Crystal record: AgCdCoF6 (P-31c)

The starting structure is that of LiCaGaF6 (P-31c), with Ga replaced by Co, Li replaced by Ag, and Ca replaced by Cd.

VASP relaxed the atoms and the lattice in PBE+U, with PBE PAW potentials (F, Co, Ag, Cd), a 520 eV cutoff, Gaussian smearing of 0.05 eV, U = 3.32 eV on Co d and 5×5×3 k-points along the computed cell's own vectors. r2SCAN was run once at that geometry, with no U, from the same starting spins. The spins are collinear and spin–orbit coupling is left out, so no moment has an orbital part. An atom's moment is the part within a sphere round it, so the atoms' moments needn't add up to the cell's. In a test, such moments on V to Ni lay typically 0.2 to 0.4 μB from measured ordered moments. In a test, a search of spin orders like the one below ended with antiparallel spins for three in four known antiferromagnets, and with parallel ones for seven in eight ferromagnets.

Computing times, on virtual CPUs of a shared Intel Xeon server
Method | k-points | Work | Runs | Total CPU time
PBE+U (VASP) | 5×5×3 | 1 cell of 18 atoms, relaxed | 14 | 7.5 h
r2SCAN (VASP) | 5×5×3 | 1 cell of 18 atoms, fixed geometry | 1 | 70 min
A total includes any relaxation, mostly from another method's geometry, and further runs for band edges, spin states, other properties or references, whose cells and meshes can differ.

A machine-learned potential finds that the relaxed structure, once disturbed, distorts and gains about 8 meV per atom or more. In a metal, r2SCAN tends to overstate moments. The PBE+U formation energy is against the pure elements, each relaxed by the same method but with no U on Co. It includes the fitted corrections of Wang et al. (2021) that the Materials Project uses: −0.462 eV for each F and −1.638 eV for each Co. In a test on known compounds, such values lay typically 0.05 eV per atom from measured enthalpies, and over 0.18 in one case of ten. It doesn't show whether the crystal is stable against other compounds.

The crystal is trigonal (P-31c). Its 18-atom cell in JSON:
{"lattice_angstrom": [[5.6026, 0.0, 0.0], [-2.8013, 4.852, 0.0], [0.0, 0.0, 9.4349]], "species": ["F", "F", "F", "F", "F", "F", "F", "F", "F", "F", "F", "F", "Co", "Co", "Ag", "Ag", "Cd", "Cd"], "fractional": [[0.9636, 0.3229, 0.1325], [0.0364, 0.3593, 0.6325], [0.6407, 0.6771, 0.6325], [0.3229, 0.9636, 0.6325], [0.6771, 0.0364, 0.3675], [0.6771, 0.6407, 0.1325], [0.3593, 0.0364, 0.1325], [0.3593, 0.3229, 0.3675], [0.3229, 0.3593, 0.8675], [0.9636, 0.6407, 0.3675], [0.0364, 0.6771, 0.8675], [0.6407, 0.9636, 0.8675], [0.6667, 0.3333, 0.25], [0.3333, 0.6667, 0.75], [0.3333, 0.6667, 0.25], [0.6667, 0.3333, 0.75], [0.0, 0.0, 0.0], [0.0, 0.0, 0.5]]}

Spin moments in μB, in the same order of atoms:
PBE+U: 0.09 0.09 0.09 0.09 0.09 0.09 0.09 0.09 0.09 0.09 0.09 0.09 2.93 2.93 0.44 0.44 0.02 0.02
r2SCAN: 0.09 0.09 0.09 0.09 0.09 0.09 0.09 0.09 0.09 0.09 0.09 0.09 3.01 3.01 0.37 0.37 0.01 0.01

Net spin moment of the 18-atom cell: PBE+U gives 8.00 μB, r2SCAN gives 8.00 μB
Formation energy: PBE+U gives −2.054 eV/atom
Volume: PBE+U gives 14.25 Å³ per atom

In PBE+U the state given has parallel spins, and no gap or one of under 0.1 eV. Its spins started with sizes of 4 μB on Co. The crystal was first relaxed from a start with parallel spins, and one other pattern of signs was then tried at that geometry. The first state is the one given. The other had antiparallel spins that cancel, and lay 9 meV per atom of Co above it. So small a difference leaves the true order open. The same was done from low starting moments on Co, which ended 50 meV per atom higher, with no moment on Co. The relaxation kept the symmetry of the atoms and their starting spins. Any distortions of under 0.02 Å were then averaged out.